Crystal record: Nb5SiC6 (P31m)

Nb5SiC6 was built from SiC (R3m) by relaxing it anew from the wurtzite structure, then replacing 83.3% of the Si by Nb in an ordered pattern.

Method
PBE: plane-wave DFT (VASP), gave the structure
MACE-MPA-0: machine-learned potential, relaxed for itself

Computing times, on virtual CPUs of a shared server
Method | k-points | One run
PBE (VASP) | 7×7×7 | 3.4 min on 2 CPUs
MACE-MPA-0 | n/a | under 1 s on 1 CPU
One run is the wall time to compute the 12-atom cell from scratch, at fixed geometry with those k-points, plus any analysis of its bands, orbitals and charges, which differs between methods.

The cell's proportions changed by 33% as it relaxed. The density of states is a broadened average over interpolated bands, and can be 20% or more from the value at the Fermi level itself. The orbitals' densities at the program's own Fermi level add up to more than the PBE density of states. Two such values in three are over 10% too low, and some by half. The formation energy's elemental references include diamond-cubic C.

Structure
data_Nb5SiC6
_symmetry_space_group_name_H-M 'P31m'
_symmetry_Int_Tables_number 157
_cell_length_a 6.283
_cell_length_b 6.283
_cell_length_c 4.472
_cell_angle_alpha 90
_cell_angle_beta 90
_cell_angle_gamma 120
loop_
_atom_site_label
_atom_site_fract_x
_atom_site_fract_y
_atom_site_fract_z
C1 0 0.6977 0.9334
C2 0.3333 0.6667 0.4374
C3 0 0 0.4242
Nb1 0 0.6706 0.4351
Nb2 0.3333 0.6667 0.9361
Si1 0 0 0.9735

Properties
Property | Method and value
Formation energy (eV/atom) | PBE gives −0.253, MACE-MPA-0 gives −0.213
Volume per atom (Å³) | PBE gives 12.74, MACE-MPA-0 gives 12.79
Bulk modulus (GPa) | MACE-MPA-0 gives 228
Density of states within 0.4 eV of E_F (states/eV per atom) | PBE gives 0.39

It has no band gap in PBE, and the states at the Fermi level are mainly Nb d.

Stability
At 0 K, MACE-MPA-0 finds no imaginary vibration in a supercell of 24 atoms.